ScGaAlBP4 (P1)

ScGaAlBP4 was modelled from Ga2AlBN4 (Pm; itself made from GaN by substitution) by replacing N by P, then making a 2 + 2 superlattice of Ga and Sc (010) planes (on the ordered crystal's own axes).

Method
PBE: plane-wave DFT (ABINIT), gave the structure
PET-OMAD-S: machine-learned potential, relaxed for itself

Computing times, on virtual CPUs of a shared server
Method | k-points | One run
PBE (ABINIT) | 4×4×3 | 3.3 min on 8 CPUs
r2SCAN (VASP) | 4×4×3 | not given
PET-OMAD-S | n/a | under 1 s on 1 CPU
One run is the wall time to compute the 16-atom cell from scratch, at fixed geometry with those k-points, plus any analysis of its bands, orbitals and charges, which differs between methods.

A machine-learned potential finds that this structure, once disturbed, distorts and gains at least 12 meV per atom. The formation energy's elemental references include orthorhombic P.

Properties
Property | Method and value
Band gap (eV) | PBE gives 0.86
Formation energy (eV/atom) | PBE gives −0.405, PET-OMAD-S gives −0.381
Volume per atom (Å³) | PBE gives 19.34, PET-OMAD-S gives 18.74
Bulk modulus (GPa) | PET-OMAD-S gives 78

In PBE the gap is direct in this ordered cell; the valence edge is mainly P p and Sc d.

Stability
At 0 K, PET-OMAD-S finds it unstable, with imaginary vibration in a supercell of 64 atoms (down to 68i cm⁻¹).

Structure
The crystal is triclinic (P1). Its primitive cell in POSCAR format:
ScGaAlBP4
1.0
0.0127 -6.0927 -0.0034
-6.9139 -0.0071 0.0495
0.0552 -0.0041 -7.3461
B P Al Sc Ga
2 8 2 2 2
Direct
0.5009 0.1746 0.7439
0.5004 0.159 0.2555
0.8246 0.1986 0.7428
0.8299 0.1518 0.2495
0.387 0.2767 0.0048
0.3909 0.3109 0.4982
0.9032 0.6394 0.0095
0.8919 0.6492 0.4921
0.4108 0.8915 0.7482
0.3914 0.8848 0.2557
0.9974 0.3106 0.0064
0.9982 0.3253 0.4892
0.4774 0.6517 0.9956
0.9874 0.8615 0.7568
0.5041 0.6675 0.4974
0.0046 0.8469 0.2545